Relaxed structures: BaRh2B2

Films of BaRh2B2 with (101) faces were cut to different thicknesses. Each has the bulk's composition, and bare surfaces. The in-plane lattice was held at the bulk's, and all atoms relaxed.

The (101) surface of BaRh2B2 (I4/mmm), 3.7 Å film, relaxed in r2SCAN:
5
Lattice="6.3505 0.016 0 -1.2135 3.7177 0 0 0 15.3445" pbc="T T F"
B 4.242 1.385 6.569
Rh 3.21 3.105 6.8
Ba 1.224 0.399 7.672
Rh 4.375 1.428 8.545
B 3.343 3.148 8.776

The (101) surface of BaRh2B2 (I4/mmm), 3.7 Å film, relaxed in PBEsol:
5
Lattice="6.2585 -0.0001 0 -1.2052 3.6924 0 0 0 15.3445" pbc="T T F"
B 4.155 1.356 6.56
Rh 3.122 3.062 6.811
Ba 1.205 0.393 7.672
Rh 4.342 1.417 8.534
B 3.309 3.123 8.785

The (101) surface of BaRh2B2 (I4/mmm), 7.3 Å film, relaxed in r2SCAN:
10
Lattice="6.3505 0.016 0 -1.2135 3.7177 0 0 0 19.0157" pbc="T T F"
B 4.154 1.356 6.626
Rh 3.116 3.074 6.932
Ba 1.108 0.362 7.403
Rh 4.274 1.395 8.683
B 3.017 3.042 8.958
B -0.559 1.875 10.058
Rh 4.535 3.537 10.333
Ba 2.564 0.837 11.613
Rh 5.693 1.858 12.083
B 4.655 3.576 12.389

The (101) surface of BaRh2B2 (I4/mmm), 7.3 Å film, relaxed in PBEsol:
10
Lattice="6.2585 -0.0001 0 -1.2052 3.6924 0 0 0 19.0157" pbc="T T F"
B 4.073 1.33 6.634
Rh 3.036 3.034 6.944
Ba 1.075 0.351 7.434
Rh 4.205 1.373 8.688
B 2.937 3.002 8.971
B -0.527 1.871 10.045
Rh 4.464 3.5 10.328
Ba 2.541 0.829 11.581
Rh 5.633 1.839 12.071
B 4.595 3.543 12.382

The (101) surface of BaRh2B2 (I4/mmm), 11.0 Å film, relaxed in r2SCAN:
15
Lattice="6.3505 0.016 0 -1.2135 3.7177 0 0 0 22.687" pbc="T T F"
B 4.246 1.386 6.596
Rh 3.189 3.098 6.88
Ba 1.137 0.371 7.415
Rh 4.338 1.416 8.654
B 3.066 3.058 8.9
B 5.732 1.871 10.169
Rh 4.425 3.501 10.432
Ba 2.448 0.799 11.344
Rh 5.608 1.83 12.255
B 4.301 3.461 12.518
B 0.616 2.258 13.787
Rh 0.557 0.182 14.033
Ba 3.759 1.227 15.272
Rh 0.493 2.218 15.807
B 0.65 0.212 16.091

The (101) surface of BaRh2B2 (I4/mmm), 11.0 Å film, relaxed in PBEsol:
15
Lattice="6.2585 -0.0001 0 -1.2052 3.6924 0 0 0 22.687" pbc="T T F"
B 4.148 1.354 6.617
Rh 3.09 3.052 6.907
Ba 1.089 0.356 7.46
Rh 4.257 1.39 8.671
B 2.975 3.014 8.927
B -0.6 1.847 10.168
Rh 4.346 3.462 10.437
Ba 2.41 0.787 11.344
Rh 5.528 1.804 12.25
B 4.215 3.419 12.519
B 0.641 2.252 13.76
Rh 0.563 0.184 14.016
Ba 3.731 1.218 15.227
Rh 0.525 2.214 15.78
B 0.672 0.219 16.07
